Crystal record: MnOTe (Imm2)

The starting structure is that of ReSTe (F-43m), with S replaced by O and Re replaced by Mn.

Structure relaxed by PBEsol in the program VASP. Also run on that structure: PBE (GPAW).

Computing times, on virtual CPUs of a shared server
Method | k-points | One run
PBEsol (VASP) | 6×6×6 | not given
PBE (GPAW) | 6×6×6 | 7.3 min on 8 CPUs
One run is the wall time to compute the 12-atom cell from scratch, at fixed geometry with those k-points, plus any analysis of its bands, orbitals and charges, which differs between methods.

To within 0.02 Å, the relaxed crystal has the higher symmetry I-4m2. In a test of crystals so near a higher symmetry, about one in twenty had stopped over 1 meV per atom short of its minimum. The density of states is a broadened average over interpolated bands, and can be 20% or more from the value at the Fermi level itself. The formation energy's elemental references include antiferromagnetic fcc Mn. Bulk MnOTe was computed with one antiparallel order, which can lower its symmetry. At its relaxed geometry under PBEsol, the parallel order ends about 130 meV per magnetic atom higher, and no other order was tried. The k-mesh alone can make changes of about 3% in the density of states, so its trend here is hardly resolved.

The crystal is orthorhombic (Imm2). Its primitive cell in extended XYZ format, in Å:
12
Lattice="0 -6.8778 0 3.4404 -3.4389 4.7868 -3.4404 -3.4389 4.7868" pbc="T T T"
O 0 -5.556 0.978
O 0 -1.322 0.978
O 2.119 -3.439 3.808
O -2.119 -3.439 3.808
Mn 0 -8.288 8.648
Mn 0 -12.345 8.648
Mn -2.029 -10.317 5.712
Mn 2.029 -10.317 5.712
Te 1.726 -6.878 3.584
Te -1.726 -6.878 3.584
Te 0 -8.602 5.991
Te 0 -5.154 5.991

The machine-learned potential MACE-MPA-0 relaxes the crystal into a higher symmetry, or very nearly so.

Property | Method and value
Formation energy (eV/atom) | PBEsol gives −0.849
Volume per atom (Å³) | PBEsol gives 18.88
Density of states within 0.4 eV of E_F (states/eV per atom) | PBEsol gives 0.46, PBE gives 0.41

It has no band gap in PBEsol, and the states at the Fermi level are mainly Mn d.